CsInS3 (P21/c)

This crystal was modelled from CsInTe3 (P21/c; itself made from CsGaS3 by substitution) by replacing Te by S.

The geometry is from PBEsol (VASP, 450 eV cutoff) under symmetry constraints. Single-point runs followed with the hybrid HSE06@PBE (GPAW). Values from the machine-learned potential PET-OMat-S+D3(BJ) follow a separate relaxation.

Computing times, on virtual CPUs of a shared server
Method | k-points | One run
PBEsol (VASP) | 3×2×3 | not given
HSE06@PBE (GPAW) | 2×1×2 | 98 s on 6 CPUs
PET-OMat-S+D3(BJ) | n/a | under 1 s on 1 CPU
One run is the wall time to compute the 20-atom cell from scratch, at fixed geometry with those k-points, plus any analysis of its bands, orbitals and charges, which differs between methods.

The HSE06@PBE k-mesh misses a band edge, which was reached by a step of 0.17 eV along the PBEsol bands. The formation energy's elemental references include the S8 molecule. In PBEsol, the conduction edge lies off the points of symmetry and was only roughly located, which at times puts the electron mass 10% or more off. In PBEsol, the valence edge lies off the points of symmetry and was only roughly located, which at times puts the hole mass 10% or more off.

data_CsInS3
_symmetry_space_group_name_H-M 'P21/c'
_symmetry_Int_Tables_number 14
_cell_length_a 7.871
_cell_length_b 11.781
_cell_length_c 7.058
_cell_angle_alpha 90
_cell_angle_beta 92.21
_cell_angle_gamma 90
loop_
_atom_site_label
_atom_site_fract_x
_atom_site_fract_y
_atom_site_fract_z
In1 0.1618 0.2751 0.1249
S1 0.0093 0.6652 0.1536
S2 0.4098 0.1632 0.0215
S3 0.2822 0.4361 0.3146
Cs1 0.7339 0.4238 0.2375

At 0 K, PET-OMat-S+D3(BJ) finds almost no stiffness against one strain.

Property | Method and value
Band gap (eV) | PBEsol gives 2.02, HSE06@PBE gives 3.09
Formation energy (eV/atom) | PBEsol gives −0.749, PET-OMat-S+D3(BJ) gives −0.835
Volume per atom (Å³) | PBEsol gives 32.70, PET-OMat-S+D3(BJ) gives 31.84
Harmonic-mean electron mass (m_e) | PBEsol gives 0.587
Harmonic-mean hole mass (m_e) | PBEsol gives 1.86

In PBEsol the gap is nearly direct; the valence edge is mainly S p.